Relaxed structures: C12H16NiO2S8

In C12H16NiO2S8, every S atom was replaced by Se or Te. Each began in the structure of C12H16NiO2S8, and the atoms and the lattice relaxed within its symmetry.

C12H16NiO2S8 (P-1), relaxed in rVV10:
{"group": "P-1", "cell": {"a": 7.62, "b": 8.004, "c": 8.738, "alpha": 98.14, "beta": 113.4, "gamma": 99.27}, "sites": [["C", "2i", 0.0014, 0.6971, 0.3845], ["C", "2i", 0.0672, 0.1693, 0.2302], ["C", "2i", 0.1444, 0.2196, 0.4236], ["C", "2i", 0.2149, 0.7044, 0.4178], ["C", "2i", 0.3241, 0.8074, 0.8873], ["C", "2i", 0.4037, 0.7647, 0.7719], ["H", "2i", 0.0407, 0.1844, 0.6532], ["H", "2i", 0.0703, 0.2835, 0.1742], ["H", "2i", 0.0943, 0.4144, 0.7232], ["H", "2i", 0.1426, 0.1033, 0.4774], ["H", "2i", 0.1569, 0.0913, 0.1941], ["H", "2i", 0.241, 0.737, 0.3093], ["H", "2i", 0.2532, 0.5805, 0.4372], ["H", "2i", 0.2998, 0.2939, 0.4791], ["Ni", "1e", 0.5, 0.5, 0], ["O", "2i", 0.0262, 0.3231, 0.4657], ["S", "2i", 0.1869, 0.968, 0.8787], ["S", "2i", 0.3534, 0.6964, 0.0468], ["S", "2i", 0.3913, 0.8753, 0.6073], ["S", "2i", 0.4788, 0.4024, 0.2108]]}

C12H16NiO2Se8 (P-1), relaxed in HSE06+D3(BJ) (doubtful: it relaxed to a cell whose proportions differ from the given one's by over 8%):
{"group": "P-1", "cell": {"a": 7.839, "b": 8.14, "c": 9.034, "alpha": 100.55, "beta": 113.03, "gamma": 98.0}, "sites": [["C", "2i", 0.0021, 0.3118, 0.6115], ["C", "2i", 0.0763, 0.1666, 0.2438], ["C", "2i", 0.1405, 0.2188, 0.4289], ["C", "2i", 0.1994, 0.6867, 0.4142], ["C", "2i", 0.3213, 0.8113, 0.8826], ["C", "2i", 0.3993, 0.766, 0.7738], ["H", "2i", 0.0411, 0.1975, 0.6507], ["H", "2i", 0.075, 0.2768, 0.1911], ["H", "2i", 0.0988, 0.4245, 0.7122], ["H", "2i", 0.1397, 0.1058, 0.4784], ["H", "2i", 0.1683, 0.093, 0.2112], ["H", "2i", 0.2205, 0.7046, 0.3054], ["H", "2i", 0.2369, 0.568, 0.4399], ["H", "2i", 0.2889, 0.2943, 0.4881], ["Ni", "1e", 0.5, 0.5, 0], ["O", "2i", 0.0197, 0.3153, 0.4636], ["Se", "2i", 0.1795, 0.9841, 0.8769], ["Se", "2i", 0.3463, 0.7003, 0.048], ["Se", "2i", 0.3868, 0.8748, 0.6015], ["Se", "2i", 0.4747, 0.4099, 0.2112]]}

C12H16NiO2Te8 (P-1), relaxed in HSE06+D3(BJ):
{"group": "P-1", "cell": {"a": 7.484, "b": 8.067, "c": 10.075, "alpha": 107.56, "beta": 107.05, "gamma": 96.09}, "sites": [["C", "2i", 0.1538, 0.1079, 0.2509], ["C", "2i", 0.1604, 0.7072, 0.1259], ["C", "2i", 0.2116, 0.6171, 0.2191], ["C", "2i", 0.2138, 0.1459, 0.4143], ["C", "2i", 0.2983, 0.991, 0.5802], ["C", "2i", 0.3014, 0.8014, 0.5699], ["H", "2i", 0.0847, 0.2095, 0.2204], ["H", "2i", 0.0915, 0.1593, 0.4524], ["H", "2i", 0.1738, 0.0307, 0.6066], ["H", "2i", 0.2724, 0.0965, 0.2093], ["H", "2i", 0.2769, 0.7768, 0.6645], ["H", "2i", 0.316, 0.2749, 0.4744], ["H", "2i", 0.4259, 0.08, 0.6706], ["H", "2i", 0.4359, 0.7667, 0.5645], ["Ni", "1e", 0.5, 0.5, 0], ["O", "2i", 0.2933, 0.0069, 0.4446], ["Te", "2i", 0.0513, 0.1387, 0.8732], ["Te", "2i", 0.0813, 0.6069, 0.3781], ["Te", "2i", 0.2886, 0.7065, 0.9689], ["Te", "2i", 0.4218, 0.4714, 0.2089]]}

C12H16NiO2Se8 (P-1), held on the lattice of C12H16NiO2S8, relaxed in rVV10:
{"group": "P-1", "cell": {"a": 7.62, "b": 8.005, "c": 8.739, "alpha": 98.12, "beta": 113.4, "gamma": 99.27}, "sites": [["C", "2i", 0.0152, 0.329, 0.6267], ["C", "2i", 0.0881, 0.1701, 0.2466], ["C", "2i", 0.1523, 0.2274, 0.4366], ["C", "2i", 0.1955, 0.6915, 0.3964], ["C", "2i", 0.3265, 0.8267, 0.8845], ["C", "2i", 0.3975, 0.7801, 0.7674], ["H", "2i", 0.0755, 0.2233, 0.6802], ["H", "2i", 0.0784, 0.2786, 0.1823], ["H", "2i", 0.1039, 0.4529, 0.7192], ["H", "2i", 0.149, 0.1143, 0.4946], ["H", "2i", 0.1892, 0.1, 0.2204], ["H", "2i", 0.2071, 0.7173, 0.2805], ["H", "2i", 0.2534, 0.5781, 0.4279], ["H", "2i", 0.3075, 0.304, 0.4967], ["Ni", "1e", 0.5, 0.5, 0], ["O", "2i", 0.0276, 0.3298, 0.4675], ["Se", "2i", 0.1739, 0.9982, 0.8766], ["Se", "2i", 0.3582, 0.7122, 0.0631], ["Se", "2i", 0.3787, 0.8955, 0.5855], ["Se", "2i", 0.4782, 0.4049, 0.224]]}

C12H16NiO2Se8 (P-1), held on the lattice of C12H16NiO2S8, relaxed in HSE06+D3(BJ):
{"group": "P-1", "cell": {"a": 7.595, "b": 8.042, "c": 8.679, "alpha": 98.04, "beta": 114.05, "gamma": 98.47}, "sites": [["C", "2i", 0.0144, 0.3251, 0.6234], ["C", "2i", 0.0824, 0.1688, 0.2447], ["C", "2i", 0.15, 0.2273, 0.4355], ["C", "2i", 0.1953, 0.6905, 0.4003], ["C", "2i", 0.3277, 0.8222, 0.8849], ["C", "2i", 0.4002, 0.7763, 0.7686], ["H", "2i", 0.0726, 0.219, 0.6767], ["H", "2i", 0.0726, 0.2756, 0.1795], ["H", "2i", 0.1047, 0.4455, 0.7175], ["H", "2i", 0.1526, 0.1164, 0.4954], ["H", "2i", 0.1829, 0.0984, 0.2187], ["H", "2i", 0.2064, 0.7129, 0.2834], ["H", "2i", 0.2509, 0.5769, 0.4325], ["H", "2i", 0.3033, 0.3034, 0.4931], ["Ni", "1e", 0.5, 0.5, 0], ["O", "2i", 0.025, 0.3253, 0.4659], ["Se", "2i", 0.1759, 0.9914, 0.874], ["Se", "2i", 0.3591, 0.7079, 0.06], ["Se", "2i", 0.3776, 0.887, 0.5855], ["Se", "2i", 0.4756, 0.4045, 0.2195]]}
